Relaxed structures: Ti6Ni16Ge7

One point defect at a time was put into Ti6Ni16Ge7: Ge vacancy (site 2 of 2); Ni interstitial. The perfect cell has 29 atoms. Its lattice was held, and the atoms relaxed.

A neutral Ge vacancy (site 2 of 2) in Ti6Ni16Ge7 (Fm-3m), 29-atom cell, relaxed in PBEsol:
{"group": "Fm-3m", "cell": {"a": 11.255}, "sites": [["Ge", "24d", 0, 0.25, 0.25], ["Ni", "32f", 0.1122, 0.1122, 0.3878], ["Ni", "32f", 0.1668, 0.1668, 0.1668], ["Ti", "24e", 0, 0, 0.2041]]}

A neutral Ni interstitial in Ti6Ni16Ge7 (Fm-3m), 29-atom cell, relaxed in PBEsol:
{"group": "I4mm", "cell": {"a": 7.959, "c": 11.255}, "sites": [["Ge", "2a", 0, 0, 0.5014], ["Ge", "4b", 0, 0.5, 0.0036], ["Ge", "8c", 0.2462, 0.2462, 0.7492], ["Ni", "2a", 0, 0, 0.0451], ["Ni", "8d", 0, 0.2378, 0.6182], ["Ni", "8d", 0, 0.2411, 0.3842], ["Ni", "8d", 0, 0.3202, 0.1642], ["Ni", "8d", 0, 0.3371, 0.8326], ["Ti", "2a", 0, 0, 0.246], ["Ti", "2a", 0, 0, 0.798], ["Ti", "8c", 0.2088, 0.2088, 0.9945]]}
